Relaxed structures: Fe2O3

Films of Fe2O3 with (0001) faces were cut to different thicknesses. Each has the bulk's composition, and bare surfaces. The in-plane lattice was held at the bulk's, and all atoms relaxed.

The (0001) surface of Fe2O3 (R-3c), 8.8 Å film, spin-polarized, relaxed in r2SCAN (VASP):
20
Lattice="4.7934 0 0 -2.3967 4.1512 0 0 0 21.4859" pbc="T T F"
Fe 2.397 1.384 6.694
O 0.66 1.412 7.185
O -1.503 2.874 7.185
O 0.844 4.016 7.185
Fe 0 2.767 8.254
Fe 0 0 8.439
O -0.741 1.51 9.499
O 1.459 2.755 9.499
O -0.718 4.037 9.499
Fe 2.397 1.384 10.462
Fe 0 2.767 11.024
O 3.115 0.114 11.987
O 0.938 1.397 11.987
O 3.137 2.641 11.987
Fe 0 0 13.047
Fe 2.397 1.384 13.232
O 1.553 0.135 14.301
O 3.9 1.278 14.301
O 1.737 2.739 14.301
Fe 0 2.767 14.792
